Relaxed structures: SiC

The amount of N in SiC was varied, by putting it in place of one C atom (site 5 of 8) in cells of 48 and 16 atoms. In each cell the atoms and the lattice relaxed.

N substituting for C (site 5 of 8) in SiC (R3m), 4.17% N, relaxed in PBEsol (VASP):
48
Lattice="-0.0001 -5.33 0.001 -4.616 2.6649 0.001 1.5452 0.8921 -20.0989" pbc="T T T"
C -3.068 -1.771 -18.203
C 0.01 -1.771 -18.207
C -1.529 0.894 -18.207
Si -1.528 -2.66 -17.59
Si -3.068 0.007 -17.59
Si 0.008 0.005 -17.591
C -1.529 -2.662 -15.689
C -3.07 0.007 -15.689
C 0.005 0.003 -15.69
Si 0.012 -3.551 -15.08
Si -1.535 -0.886 -15.081
Si -3.07 1.786 -15.08
C 0.011 -3.554 -13.172
C -1.539 -0.888 -13.173
C -3.072 1.786 -13.172
Si -3.073 -1.774 -12.581
Si 0.004 -1.775 -12.572
Si -1.535 0.891 -12.572
N -3.084 -1.781 -10.681
C -0.007 -1.782 -10.686
C -1.546 0.885 -10.686
Si -0.02 -3.548 -10.025
Si -1.528 -0.882 -10.025
Si -3.083 1.757 -10.025
C 0.013 -3.558 -8.18
C -1.546 -0.892 -8.18
C -3.074 1.79 -8.18
Si -1.534 -2.665 -7.535
Si -3.075 0.004 -7.535
Si 0 0 -7.536
C -1.536 -2.666 -5.665
C -3.077 0.003 -5.665
C -0.002 -0.001 -5.666
Si -3.077 -1.776 -5.038
Si 0.001 -1.776 -5.034
Si -1.538 0.889 -5.034
C -3.075 -1.775 -3.151
C 0.002 -1.775 -3.15
C -1.536 0.89 -3.15
Si 0.002 -3.552 -2.528
Si -1.537 -0.887 -2.528
Si -3.075 1.778 -2.528
C 0.002 -3.553 -0.634
C -1.537 -0.887 -0.634
C -3.076 1.778 -0.634
Si -4.614 -2.664 -0.008
Si -1.536 -2.664 -0.01
Si -3.075 0.001 -0.01

N substituting for C (site 5 of 8) in SiC (R3m), 12.5% N, relaxed in PBEsol (VASP):
16
Lattice="-1.5381 -2.6641 0 3.0762 0 0 0 1.7761 19.9958" pbc="T T T"
Si 0 0 0
C 0 0 1.901
Si 1.538 -0.888 2.518
C 1.538 -0.888 4.42
Si 0 -1.776 5.018
C 0 -1.776 6.941
Si 0 0 7.476
N 0 0 9.344
Si 1.538 0.888 10.012
C 1.538 0.888 11.828
Si 1.538 -0.888 12.461
C 1.538 -0.888 14.334
Si 0 0 14.963
C 0 0 16.85
Si 1.538 0.888 17.475
C 1.538 0.888 19.368
